Relaxed structures from a DFT study of interstitial F in TeO2 (P41212)

They can include metastable forms and reference structures, such as a clean host or a free molecule. Learned potentials proposed many of the starting structures, and made any amorphous part.

A periodic cell (1 F, 64 O and 32 Te atoms, charge +1), relaxed in r2SCAN:
97
Lattice="0 9.6885 -7.7035 9.6885 0 -7.7035 -9.6885 0 -7.7035" pbc="T T T"
O -1.205 9.051 -20.723
O 1.185 7.973 -19.733
Te -0.141 9.587 -19.257
Te 4.656 9.546 -19.227
O -0.678 8.422 -17.873
O 4.136 8.413 -17.785
Te -2.293 7.127 -17.359
Te 2.453 7.25 -17.321
O 1.238 5.557 -16.885
O -3.676 5.581 -16.831
O -1.195 6.565 -15.935
O -6.096 6.633 -15.811
O 3.262 6.913 -15.502
Te 0.097 0.164 -15.415
Te -4.726 5.017 -15.376
Te 0.177 5.023 -15.442
Te 5.056 4.943 -15.26
O 1.675 8.882 -15.102
O -3.098 3.745 -14.944
O -7.974 8.591 -14.868
O -3.106 8.552 -14.903
O 6.637 8.553 -14.925
O 1.789 3.808 -14.842
O 0.783 6.331 -14.169
O 0.591 1.347 -14.041
O -4.186 6.136 -13.966
O 5.666 6.104 -13.948
Te 2.222 7.618 -13.862
Te -2.548 2.599 -13.555
Te 2.248 2.549 -13.502
Te -7.44 7.429 -13.497
Te -2.582 7.43 -13.482
Te 7.236 7.437 -13.534
O 3.678 8.832 -13.273
O -1.21 4.229 -13.052
F 3.169 6.257 -13.035
O -6.091 8.989 -12.972
O -1.238 9.014 -13.013
O 3.776 3.841 -12.892
O -6.144 4.194 -12.914
O 1.32 8.019 -12.279
O -3.643 3.14 -12.117
O 1.174 3.132 -12.066
O 6.108 7.974 -12.107
O 6.178 3.036 -12.024
O -3.667 7.979 -12.042
Te 4.678 9.373 -11.67
Te -0.166 4.691 -11.554
Te -0.126 9.522 -11.583
Te 4.763 4.56 -11.459
Te -4.981 4.671 -11.511
O -1.813 1.115 -11.075
O 3.005 1.069 -11.029
O -1.842 5.895 -11.008
O 7.918 5.966 -11.045
O -6.509 5.995 -10.783
O 3.117 5.474 -10.631
O 4.167 8.158 -10.36
O -0.614 8.272 -10.256
O -5.473 3.443 -10.176
O -0.733 3.517 -10.206
O 4.425 3.263 -10.124
O 9.039 3.58 -10.136
Te -7.121 2.196 -9.696
Te -2.399 2.303 -9.745
Te 2.609 2.321 -9.666
Te 7.414 2.284 -9.676
Te -2.302 7.124 -9.66
Te 2.542 6.952 -9.64
O -8.481 0.662 -9.15
O -3.651 0.659 -9.191
O 6.104 0.705 -9.178
O 1.026 0.938 -9.222
O -3.775 5.638 -9.073
O 1.111 5.561 -9.085
O -6.047 1.704 -8.22
O 3.569 1.653 -8.189
O 8.491 1.76 -8.219
O -1.356 1.878 -8.22
O -1.269 6.558 -8.19
Te -0.029 0.358 -7.78
Te -4.714 0.149 -7.714
Te 5.016 0.156 -7.742
Te 0.067 4.992 -7.638
O -3.142 3.698 -7.205
O 1.753 3.81 -7.167
O -4.159 1.291 -6.321
O 5.542 1.313 -6.347
O 0.537 1.461 -6.349
O 0.593 6.182 -6.276
Te -2.514 2.521 -5.804
Te 2.233 2.607 -5.804
O -1.227 4.147 -5.308
O 1.157 3.105 -4.339
Te -0.141 4.703 -3.857
O 3.06 1.004 -3.366
O -1.684 1.106 -3.335

A periodic cell (1 F, 32 O and 16 Te atoms, charge +1), relaxed in HSE06:
49
Lattice="-9.6885 0 0 0 -9.6885 0 -4.8443 -4.8443 7.7035" pbc="T T T"
Te -4.509 -9.506 0.107
O -7.95 -6.07 0.441
O -7.853 -1.42 0.408
O -3.163 -1.295 0.532
O -3.192 -6.166 0.758
O -8.623 -8.651 1.308
O -8.957 -3.687 1.449
O -4.274 -3.629 1.383
F -1.393 -7.968 1.472
O -3.927 -8.541 1.699
Te -7.399 -7.098 1.913
Te -7.365 -2.341 1.949
Te -2.645 -2.39 1.973
Te -2.759 -7.074 2.315
O -10.988 -10.548 2.369
O -6.136 -10.376 2.423
O -6.338 -5.365 2.5
O -11.194 -5.628 2.647
O -8.711 -6.72 3.205
O -8.549 -11.388 3.295
O -3.75 -11.488 3.356
O -4.037 -6.547 3.526
Te -9.815 -9.935 3.663
Te -5.018 -9.822 3.823
O -11.732 -8.102 3.924
Te -9.817 -5.086 3.851
Te -5.221 -4.836 3.894
O -6.548 -8.434 4.327
O -11.223 -3.602 4.338
O -6.764 -3.5 4.305
O -10.466 -10.757 5.189
O -5.605 -10.829 5.266
O -10.302 -6.079 5.344
O -5.755 -5.884 5.346
Te -11.851 -12.34 5.821
Te -7.115 -7.464 5.827
Te -11.997 -7.334 5.759
Te -6.977 -12.22 5.903
O -13.179 -8.978 6.236
O -12.874 -4.4 6.268
O -8.19 -9.18 6.407
O -8.125 -4.178 6.52
O -5.452 -12.868 6.749
O -10.724 -8.111 6.864
O -5.859 -7.909 7.144
O -10.582 -12.714 7.154
Te -14.311 -9.53 7.645
Te -14.181 -4.768 7.575
Te -9.507 -9.617 7.656

A periodic cell (1 F, 32 O and 16 Te atoms, net moment 1 μB), relaxed in HSE06:
49
Lattice="-9.6885 0 0 0 -9.6885 0 -4.8443 -4.8443 7.7035" pbc="T T T"
O -3.122 -6.043 0.382
O -7.932 -1.303 0.409
O -8.15 -6.125 0.521
O -3.026 -1.142 0.458
F -5.646 -5.526 1.144
O -4.012 -3.561 1.236
O -8.925 -8.649 1.368
O -4.117 -8.469 1.361
O -8.973 -3.658 1.423
Te -2.65 -7.105 1.915
Te -7.436 -2.291 1.922
Te -2.521 -2.249 1.892
Te -7.598 -7.192 1.964
O -6.181 -10.359 2.458
O -11.016 -10.341 2.481
O -11.221 -5.435 2.501
O -9.043 -6.881 3.146
O -3.754 -11.505 3.236
O -3.901 -6.672 3.224
O -8.6 -11.444 3.283
O -6.814 -5.76 3.264
Te -4.961 -9.862 3.791
Te -9.827 -9.815 3.822
Te -9.892 -5.112 3.794
Te -5.165 -5.051 3.775
O -11.452 -8.512 4.324
O -6.405 -8.4 4.308
O -11.312 -3.599 4.354
O -6.437 -3.539 4.396
O -5.496 -10.857 5.284
O -10.297 -10.841 5.323
O -10.429 -6.092 5.297
O -5.289 -5.999 5.395
Te -6.946 -7.305 5.718
Te -11.909 -12.278 5.791
Te -7.053 -12.211 5.816
Te -11.961 -7.483 5.79
O -8.228 -8.892 6.118
O -13.189 -4.142 6.242
O -8.341 -4.131 6.249
O -13.205 -9.058 6.312
O -10.776 -8.103 7.142
O -10.787 -12.841 7.17
O -5.927 -12.804 7.194
O -5.903 -7.882 7.163
Te -9.338 -9.479 7.526
Te -14.35 -14.444 7.582
Te -9.47 -14.397 7.629
Te -14.392 -9.547 7.68

A periodic cell (1 F, 32 O and 16 Te atoms, charge -1), relaxed in HSE06:
49
Lattice="-9.6885 0 0 0 -9.6885 0 -4.8443 -4.8443 7.7035" pbc="T T T"
O -3.047 -6.055 0.403
O -7.937 -1.276 0.392
O -3.083 -1.179 0.431
O -8.001 -6.014 0.563
O -8.906 -8.601 1.307
O -4.069 -3.584 1.251
O -4.089 -8.474 1.365
O -8.985 -3.621 1.418
F -5.428 -5.813 1.603
Te -2.605 -7.09 1.918
Te -7.429 -2.273 1.889
Te -2.588 -2.293 1.861
Te -7.578 -7.145 2.004
O -11.029 -10.333 2.405
O -6.157 -10.347 2.428
O -11.205 -5.381 2.451
O -9.127 -6.856 3.069
O -3.76 -11.482 3.238
O -8.569 -11.423 3.251
O -3.764 -6.706 3.343
O -6.958 -5.778 3.413
Te -5.201 -5.157 3.749
Te -9.874 -9.81 3.765
Te -4.971 -9.84 3.787
Te -9.887 -5.072 3.757
O -6.451 -8.426 4.313
O -11.354 -3.616 4.313
O -11.423 -8.527 4.357
O -6.415 -3.509 4.373
O -10.342 -10.922 5.19
O -5.497 -10.833 5.282
O -10.424 -6.051 5.258
O -5.327 -6.063 5.402
Te -11.897 -12.264 5.744
Te -7.05 -12.204 5.792
Te -11.959 -7.414 5.775
Te -7.012 -7.376 5.758
O -8.262 -8.937 6.167
O -13.175 -4.155 6.217
O -8.326 -4.132 6.247
O -13.209 -9.019 6.314
O -10.761 -12.789 7.129
O -10.784 -7.938 7.128
O -5.905 -12.786 7.159
O -5.946 -7.942 7.195
Te -9.424 -9.544 7.542
Te -14.347 -14.43 7.553
Te -9.476 -14.364 7.621
Te -14.363 -9.542 7.681

A periodic cell (1 F, 32 O and 16 Te atoms, net moment 1 μB), relaxed in HSE06:
49
Lattice="-9.6885 0 0 0 -9.6885 0 -4.8443 -4.8443 7.7035" pbc="T T T"
O -3.096 -6.034 0.373
O -7.93 -1.297 0.405
O -8.153 -6.121 0.524
O -3.038 -1.154 0.456
F -5.624 -5.614 1.127
O -4.036 -3.573 1.25
O -8.929 -8.643 1.373
O -4.115 -8.465 1.351
O -8.977 -3.652 1.422
Te -2.65 -7.101 1.907
Te -7.442 -2.292 1.913
Te -2.53 -2.252 1.893
Te -7.589 -7.182 1.967
O -6.181 -10.361 2.453
O -11.015 -10.348 2.467
O -11.201 -5.444 2.488
O -3.756 -11.496 3.241
O -9.023 -6.873 3.162
O -3.89 -6.662 3.223
O -6.809 -5.731 3.238
O -8.596 -11.447 3.282
Te -4.971 -9.857 3.79
Te -9.833 -9.825 3.814
Te -9.891 -5.107 3.794
Te -5.16 -5.05 3.78
O -11.448 -8.516 4.323
O -6.417 -8.388 4.295
O -11.327 -3.604 4.34
O -6.427 -3.531 4.399
O -10.306 -10.86 5.309
O -5.508 -10.843 5.288
O -10.438 -6.088 5.295
O -5.299 -6.004 5.392
Te -6.952 -7.306 5.716
Te -11.913 -12.281 5.78
Te -7.057 -12.213 5.817
Te -11.969 -7.482 5.784
O -8.221 -8.9 6.123
O -13.202 -4.141 6.236
O -8.345 -4.137 6.241
O -13.206 -9.058 6.313
O -10.777 -8.096 7.135
O -10.793 -12.85 7.156
O -5.934 -12.799 7.199
O -5.911 -7.881 7.161
Te -9.338 -9.49 7.53
Te -14.352 -14.439 7.589
Te -9.475 -14.392 7.623
Te -14.394 -9.545 7.68

A periodic cell (1 F, 32 O and 16 Te atoms, charge +1), relaxed in DD-RSH-CAM:
49
Lattice="-9.6885 0 0 0 -9.6885 0 -4.8443 -4.8443 7.7035" pbc="T T T"
Te -4.483 -9.485 0.127
O -7.952 -6.03 0.461
O -7.81 -1.343 0.454
O -3.155 -1.255 0.564
O -3.224 -6.136 0.799
O -8.645 -8.595 1.293
O -4.283 -3.581 1.321
O -8.909 -3.628 1.385
F -1.427 -7.958 1.492
O -3.925 -8.522 1.691
Te -7.426 -7.068 1.908
Te -7.358 -2.319 1.938
Te -2.676 -2.377 1.965
Te -2.783 -7.069 2.32
O -11.008 -10.581 2.409
O -6.167 -10.387 2.475
O -6.38 -5.368 2.528
O -11.225 -5.648 2.67
O -8.728 -6.696 3.178
O -3.782 -11.48 3.318
O -8.56 -11.41 3.263
O -4.075 -6.523 3.488
Te -9.807 -10.001 3.659
Te -5.036 -9.848 3.84
Te -9.857 -5.109 3.839
O -11.775 -8.07 3.919
Te -5.257 -4.86 3.897
O -6.535 -8.478 4.363
O -11.225 -3.64 4.365
O -6.757 -3.531 4.354
O -10.421 -10.823 5.173
O -5.587 -10.882 5.251
O -10.321 -6.11 5.304
O -5.782 -5.917 5.317
Te -11.981 -7.348 5.732
Te -11.814 -12.36 5.824
Te -7.089 -7.49 5.827
Te -6.946 -12.244 5.924
O -13.173 -8.965 6.226
O -12.857 -4.358 6.303
O -8.151 -9.179 6.442
O -8.099 -4.153 6.569
O -5.454 -12.89 6.779
O -10.703 -8.172 6.758
O -10.554 -12.729 7.133
O -5.831 -7.912 7.116
Te -14.147 -14.433 7.589
Te -9.484 -9.607 7.643
Te -14.28 -9.491 7.632

A periodic cell (1 F, 32 O and 16 Te atoms, net moment 1 μB), relaxed in DD-RSH-CAM:
49
Lattice="-9.6885 0 0 0 -9.6885 0 -4.8443 -4.8443 7.7035" pbc="T T T"
O -3.139 -6.011 0.425
O -7.941 -1.255 0.451
O -3.036 -1.114 0.49
O -8.142 -6.08 0.574
F -5.63 -5.462 1.111
O -4.004 -3.532 1.214
O -8.952 -8.603 1.345
O -4.121 -8.439 1.335
O -8.963 -3.622 1.401
Te -2.69 -7.084 1.918
Te -7.461 -2.262 1.925
Te -2.54 -2.226 1.892
Te -7.629 -7.183 1.972
O -11.043 -10.355 2.496
O -6.203 -10.374 2.494
O -11.248 -5.468 2.537
O -9.048 -6.855 3.138
O -3.769 -11.485 3.211
O -3.941 -6.654 3.194
O -6.8 -5.774 3.216
O -8.625 -11.424 3.257
Te -9.861 -9.85 3.819
Te -4.977 -9.882 3.792
Te -9.926 -5.14 3.8
Te -5.189 -5.066 3.769
O -6.376 -8.42 4.337
O -11.445 -8.546 4.354
O -11.322 -3.647 4.377
O -6.453 -3.581 4.414
O -5.503 -10.894 5.249
O -10.33 -10.896 5.269
O -10.444 -6.133 5.273
O -5.31 -6.007 5.363
Te -6.909 -7.328 5.724
Te -11.886 -12.308 5.786
Te -7.03 -12.236 5.812
Te -11.936 -7.519 5.797
O -8.192 -8.881 6.153
O -13.179 -9.064 6.342
O -13.168 -4.14 6.278
O -8.312 -4.119 6.281
O -10.757 -12.853 7.138
O -10.75 -8.13 7.115
O -5.853 -7.885 7.136
O -5.896 -12.81 7.157
Te -9.307 -9.463 7.535
Te -14.333 -14.425 7.589
Te -9.446 -14.37 7.629
Te -14.36 -9.523 7.692

A periodic cell (1 F, 32 O and 16 Te atoms, charge -1), relaxed in DD-RSH-CAM:
49
Lattice="-9.6885 0 0 0 -9.6885 0 -4.8443 -4.8443 7.7035" pbc="T T T"
O -3.07 -6.025 0.448
O -7.944 -1.23 0.435
O -3.088 -1.144 0.468
O -7.996 -5.974 0.615
O -4.047 -3.554 1.214
O -8.936 -8.549 1.281
O -4.106 -8.438 1.336
O -8.974 -3.589 1.392
F -5.428 -5.71 1.604
Te -2.636 -7.082 1.919
Te -7.447 -2.253 1.893
Te -2.607 -2.271 1.86
Te -7.602 -7.13 2.007
O -11.052 -10.344 2.434
O -6.183 -10.359 2.468
O -11.241 -5.42 2.492
O -9.123 -6.832 3.063
O -3.779 -11.474 3.208
O -8.6 -11.401 3.218
O -3.815 -6.705 3.303
O -6.935 -5.817 3.385
Te -5.209 -5.176 3.729
Te -4.986 -9.863 3.788
Te -9.899 -9.833 3.769
Te -9.923 -5.104 3.76
O -11.356 -3.655 4.344
O -11.419 -8.556 4.38
O -6.42 -8.457 4.351
O -6.458 -3.563 4.384
O -10.364 -10.96 5.154
O -5.498 -10.881 5.242
O -10.444 -6.094 5.228
O -5.334 -6.079 5.362
Te -11.884 -12.284 5.744
Te -7.033 -12.231 5.778
Te -11.936 -7.445 5.775
Te -6.965 -7.39 5.763
O -8.208 -8.918 6.218
O -13.154 -4.149 6.249
O -13.179 -9.03 6.34
O -8.309 -4.116 6.282
O -10.741 -12.809 7.097
O -5.887 -12.801 7.117
O -10.768 -7.941 7.104
O -5.881 -7.943 7.162
Te -9.389 -9.532 7.539
Te -14.328 -14.405 7.56
Te -9.461 -14.345 7.622
Te -14.331 -9.525 7.69

A periodic cell (1 F, 32 O and 16 Te atoms, net moment 1 μB), relaxed in DD-RSH-CAM:
49
Lattice="-9.6885 0 0 0 -9.6885 0 -4.8443 -4.8443 7.7035" pbc="T T T"
O -3.124 -6.008 0.416
O -7.945 -1.249 0.453
O -3.046 -1.123 0.49
O -8.155 -6.077 0.583
F -5.621 -5.524 1.075
O -4.021 -3.546 1.224
O -8.958 -8.596 1.349
O -4.122 -8.435 1.325
O -8.967 -3.614 1.397
Te -2.688 -7.086 1.91
Te -7.462 -2.265 1.92
Te -2.548 -2.229 1.893
Te -7.622 -7.174 1.977
O -11.041 -10.362 2.488
O -6.202 -10.373 2.489
O -11.229 -5.477 2.524
O -3.77 -11.484 3.216
O -9.03 -6.858 3.161
O -3.935 -6.645 3.186
O -6.795 -5.748 3.193
O -8.622 -11.425 3.255
Te -9.863 -9.854 3.814
Te -4.984 -9.88 3.791
Te -9.923 -5.141 3.802
Te -5.182 -5.057 3.769
O -6.382 -8.41 4.326
O -11.447 -8.553 4.352
O -11.336 -3.654 4.368
O -6.447 -3.577 4.416
O -5.514 -10.886 5.25
O -10.334 -10.908 5.259
O -10.454 -6.134 5.272
O -5.314 -6.01 5.353
Te -6.914 -7.326 5.722
Te -11.891 -12.309 5.777
Te -7.034 -12.236 5.811
Te -11.94 -7.526 5.796
O -8.186 -8.879 6.152
O -13.18 -9.07 6.342
O -13.176 -4.137 6.278
O -8.315 -4.125 6.276
O -10.758 -12.859 7.124
O -10.753 -8.134 7.113
O -5.852 -7.88 7.13
O -5.905 -12.806 7.161
Te -9.303 -9.467 7.531
Te -14.336 -14.42 7.593
Te -9.453 -14.37 7.623
Te -14.365 -9.523 7.692

A periodic cell (32 O and 16 Te atoms), relaxed in DD-RSH-CAM:
48
Lattice="-9.6885 0 0 0 -9.6885 0 -4.8443 -4.8443 7.7035" pbc="T T T"
O -7.984 -5.987 0.535
O -3.131 -5.981 0.54
O -7.976 -1.141 0.543
O -3.139 -1.142 0.54
O -8.985 -8.405 1.389
O -4.135 -8.402 1.392
O -8.978 -3.561 1.395
O -4.137 -3.561 1.387
Te -7.465 -7.079 1.936
Te -2.621 -7.072 1.946
Te -7.458 -2.231 1.946
Te -2.621 -2.238 1.938
O -11.025 -10.36 2.487
O -6.18 -10.358 2.491
O -11.024 -5.513 2.491
O -6.181 -5.515 2.48
O -8.603 -11.408 3.303
O -3.759 -11.419 3.3
O -8.604 -6.571 3.298
O -3.766 -6.566 3.305
Te -9.883 -9.85 3.846
Te -5.035 -9.849 3.849
Te -9.877 -5.002 3.848
Te -5.043 -5.003 3.84
O -11.422 -8.514 4.382
O -6.562 -8.52 4.391
O -11.408 -3.675 4.392
O -6.577 -3.661 4.375
O -10.397 -10.931 5.25
O -5.543 -10.939 5.249
O -10.389 -6.098 5.245
O -5.554 -6.087 5.244
Te -11.927 -12.277 5.791
Te -7.087 -12.269 5.786
Te -11.927 -7.427 5.787
Te -7.085 -7.433 5.79
O -13.206 -8.974 6.335
O -8.353 -8.983 6.332
O -13.203 -4.136 6.333
O -8.367 -4.133 6.332
O -5.947 -12.805 7.142
O -10.783 -7.96 7.141
O -10.79 -12.792 7.155
O -5.942 -7.944 7.153
Te -14.347 -14.35 7.697
Te -9.5 -14.341 7.7
Te -14.343 -9.494 7.697
Te -9.497 -9.5 7.692

A periodic cell (1 F, 32 O and 16 Te atoms, atomic moments summing to 0.9 μB), relaxed in r2SCAN:
49
Lattice="-9.6885 0 0 0 -9.6885 0 -4.8443 -4.8443 7.7035" pbc="T T T"
Te -4.62 -9.543 0.003
Te -9.538 -4.731 0.005
Te -4.751 -4.696 0.037
O -7.973 -6.086 0.498
O -8.019 -1.394 0.539
O -3.128 -1.213 0.547
O -3.251 -6.003 0.701
F -1.597 -7.964 0.782
O -8.788 -8.567 1.41
O -4.153 -8.483 1.542
O -9.046 -3.721 1.523
O -4.234 -3.566 1.465
Te -7.389 -7.143 1.949
Te -7.438 -2.359 2.04
Te -2.616 -2.3 1.997
Te -2.758 -7.084 2.124
O -6.187 -10.352 2.43
O -11.02 -10.379 2.459
O -11.025 -5.639 2.495
O -6.221 -5.417 2.465
O -8.604 -6.672 3.313
O -8.615 -11.436 3.384
O -3.765 -11.428 3.382
O -3.904 -6.499 3.531
Te -9.874 -9.839 3.841
Te -5.043 -9.772 3.808
Te -9.818 -5.047 3.846
Te -5.145 -4.87 3.909
O -6.794 -3.521 4.202
O -11.501 -8.421 4.309
O -6.621 -8.43 4.33
O -11.362 -3.66 4.328
O -5.658 -10.784 5.245
O -10.471 -10.86 5.288
O -10.326 -6.093 5.318
O -5.734 -5.955 5.327
Te -11.923 -12.361 5.836
Te -6.959 -12.286 5.848
Te -11.982 -7.383 5.825
Te -7.173 -7.434 5.835
O -13.207 -9.014 6.348
O -5.314 -13.018 6.374
O -8.364 -9.095 6.377
O -8.208 -4.225 6.393
O -12.777 -4.457 6.457
O -10.604 -12.713 7.15
O -5.948 -7.956 7.177
O -10.786 -7.927 7.167
Te -14.214 -14.473 7.664
